Computed properties of TiWP2 (P-6)

This crystal was built from HfWP2 (P-6; itself made from TaN by substitution) by replacing Hf by Ti.

The geometry is from PBEsol (GPAW, 550 eV cutoff) under symmetry constraints. Values from the machine-learned potential PET-OMat-S follow a separate relaxation.

Computing times, on virtual CPUs of a shared server
Method | k-points | One run
PBEsol (GPAW) | 6×6×5 | 3.8 min on 2 CPUs
PET-OMat-S | n/a | under 1 s on 1 CPU
One run is the wall time to compute the 12-atom cell from scratch, at fixed geometry with those k-points, plus any analysis of its bands, orbitals and charges, which differs between methods.

A machine-learned potential finds that this structure, once disturbed, distorts and gains at least 526 meV per atom. The density of states is a broadened average over interpolated bands, and can be 20% or more from the value at the Fermi level itself. The formation energy's elemental references include orthorhombic P.

Property | PBEsol | PET-OMat-S
Formation energy (eV/atom) | −0.323 | −0.257
Volume per atom (Å³) | 16.60 | 17.14
Bulk modulus (GPa) | n/a | 139
Density of states within 0.4 eV of E_F (states/eV per atom) | 0.45 | n/a

It has no band gap in PBEsol, and the states at the Fermi level are mainly W d and Ti d.

At 0 K, PET-OMat-S finds it unstable, with imaginary vibration at the zone centre (down to 121i cm⁻¹).

The crystal is hexagonal, P-6 (No. 174), with a = 6.084 Å, c = 6.215 Å. Its sites are P 3j (0.3899, 0.0047, 0), 3k (0.3819, 0.0041, 1/2); Ti 1a (0, 0, 0), 2h (1/3, 2/3, 0.251); W 2i (2/3, 1/3, 0.250), 1b (0, 0, 1/2).